Orthorhombic Mg2Bi3SbO12 from first principles

This crystal was built from MgBi2O6 (P42/mnm) by replacing 25% of the Bi by Sb in an ordered pattern.

Our DFT code relaxed the cell in r2SCAN, with our DFT code's soft PAW datasets, plane waves to 500 eV, Gaussian smearing of 0.02 eV. That geometry also served for the hybrid HSE03 (VASP). A copy was also relaxed with PBEsol (our DFT code).

Computing times, on virtual CPUs of a shared Intel Xeon (Granite Rapids) server
Method | k-points | One run
r2SCAN (our DFT code) | 4×4×2 | 1.6 min on 1 CPU
PBEsol (our DFT code) | 4×4×2 | 59 s on 1 CPU
r2SCAN+D3(BJ) (our DFT code) | 4×4×2 | 44 s on 1 CPU
HSE03 (VASP) | 2×2×1 | not given
One run is the wall time to compute the 18-atom cell from scratch, at fixed geometry with those k-points, plus any analysis of its bands, orbitals and charges, which differs between methods.

Spin-orbit coupling is left out of the properties listed below, though the crystal holds Bi.

The crystal is orthorhombic (Cmm2). Its primitive cell in POSCAR format:
Mg2Bi3SbO12
1.0
4.7967 0.0084 0
0.0084 4.7967 0
0 0 9.6459
O Mg Sb Bi
12 2 1 3
Direct
0.6885 0.6885 0.6751
0.3115 0.3115 0.6751
0.692 0.692 0.3334
0.1918 0.8082 0.163
0.8082 0.1918 0.163
0.7964 0.2036 0.8358
0.3076 0.3076 0.9893
0.1971 0.8029 0.503
0.8029 0.1971 0.503
0.6924 0.6924 0.9893
0.308 0.308 0.3334
0.2036 0.7964 0.8358
0 0 0.9967
0.5 0.5 0.5034
0.5 0.5 0.8322
0 0 0.334
0.5 0.5 0.1621
0 0 0.6724

At 0 K, PBEsol finds no imaginary vibration at the zone centre. Its r2SCAN energy of mixing from MgBi2O6 and MgSb2O6 in the P42/mnm structure is +3 meV/atom.

Property | r2SCAN | HSE03 | PBEsol
Band gap (eV) | 0.34 | 1.07 | 0.00
Formation energy (eV/atom) | −1.524 | n/a | −1.431
Volume per atom (Å³) | 12.33 | n/a | 12.45
Bulk modulus (GPa) | 152 | n/a | 142
Harmonic-mean electron mass (m_e) | 0.206 | n/a | n/a
Harmonic-mean hole mass (m_e) | 1.64 | n/a | n/a

In r2SCAN the gap is direct; the valence edge is mainly O p; the conduction edge is mainly O p and Bi s.